Relaxed structures: SrAl2Si2

In SrAl2Si2, one Al atom in 12 was replaced by Zn, Ge or Cd. All runs used one cell of 30 atoms, in which the atoms and the lattice relaxed.

SrAl2Si2 (P-3m1), relaxed in MS2 (VASP):
{"group": "P-3m1", "cell": {"a": 4.186, "c": 7.423}, "sites": [["Al", "2d", "1/3", "2/3", 0.3718], ["Si", "2d", "1/3", "2/3", 0.7213], ["Sr", "1a", 0, 0, 0]]}

Zn substituting for Al in SrAl2Si2 (P-3m1), 1 in 12, relaxed in PBEsol (VASP):
{"group": "P31m", "cell": {"a": 7.216, "c": 14.726}, "sites": [["Al", "1a", 0, 0, 0.3127], ["Al", "2b", "1/3", "2/3", 0.3122], ["Al", "2b", "1/3", "2/3", 0.8138], ["Al", "3c", 0, 0.6664, 0.1866], ["Al", "3c", 0, 0.6706, 0.6892], ["Si", "1a", 0, 0, 0.1368], ["Si", "1a", 0, 0, 0.6346], ["Si", "2b", "1/3", "2/3", 0.1361], ["Si", "2b", "1/3", "2/3", 0.6379], ["Si", "3c", 0, 0.6664, 0.3628], ["Si", "3c", 0, 0.6681, 0.8629], ["Sr", "3c", 0, 0.3323, 0.9982], ["Sr", "3c", 0, 0.3331, 0.5007], ["Zn", "1a", 0, 0, 0.8151]]}

Ge substituting for Al in SrAl2Si2 (P-3m1), 1 in 12, relaxed in PBEsol (VASP):
{"group": "P31m", "cell": {"a": 7.258, "c": 14.557}, "sites": [["Al", "1a", 0, 0, 0.3143], ["Al", "2b", "1/3", "2/3", 0.3149], ["Al", "2b", "1/3", "2/3", 0.8098], ["Al", "3c", 0, 0.6588, 0.6835], ["Al", "3c", 0, 0.667, 0.1867], ["Ge", "1a", 0, 0, 0.8193], ["Si", "1a", 0, 0, 0.1363], ["Si", "1a", 0, 0, 0.6461], ["Si", "2b", "1/3", "2/3", 0.1376], ["Si", "2b", "1/3", "2/3", 0.6341], ["Si", "3c", 0, 0.665, 0.8614], ["Si", "3c", 0, 0.6666, 0.364], ["Sr", "3c", 0, 0.3305, 0.5007], ["Sr", "3c", 0, 0.3347, 0.0008]]}

Cd substituting for Al in SrAl2Si2 (P-3m1), 1 in 12, relaxed in PBEsol (VASP):
{"group": "P31m", "cell": {"a": 7.254, "c": 14.744}, "sites": [["Al", "1a", 0, 0, 0.3136], ["Al", "2b", "1/3", "2/3", 0.3124], ["Al", "2b", "1/3", "2/3", 0.8124], ["Al", "3c", 0, 0.6659, 0.1866], ["Al", "3c", 0, 0.669, 0.6884], ["Cd", "1a", 0, 0, 0.8178], ["Si", "1a", 0, 0, 0.1381], ["Si", "1a", 0, 0, 0.6307], ["Si", "2b", "1/3", "2/3", 0.1364], ["Si", "2b", "1/3", "2/3", 0.6371], ["Si", "3c", 0, 0.6529, 0.8643], ["Si", "3c", 0, 0.6663, 0.3625], ["Sr", "3c", 0, 0.3291, 0.9995], ["Sr", "3c", 0, 0.3339, 0.4998]]}

Cd substituting for Al in SrAl2Si2 (P-3m1), 1 in 12, relaxed in MS2 (VASP):
{"group": "P31m", "cell": {"a": 7.276, "c": 14.88}, "sites": [["Al", "1a", 0, 0, 0.3149], ["Al", "2b", "1/3", "2/3", 0.3137], ["Al", "2b", "1/3", "2/3", 0.8132], ["Al", "3c", 0, 0.6658, 0.1853], ["Al", "3c", 0, 0.6702, 0.6878], ["Cd", "1a", 0, 0, 0.8177], ["Si", "1a", 0, 0, 0.1407], ["Si", "1a", 0, 0, 0.6318], ["Si", "2b", "1/3", "2/3", 0.1389], ["Si", "2b", "1/3", "2/3", 0.6398], ["Si", "3c", 0, 0.6512, 0.8622], ["Si", "3c", 0, 0.6663, 0.3599], ["Sr", "3c", 0, 0.3283, 0.9995], ["Sr", "3c", 0, 0.3342, 0.4999]]}
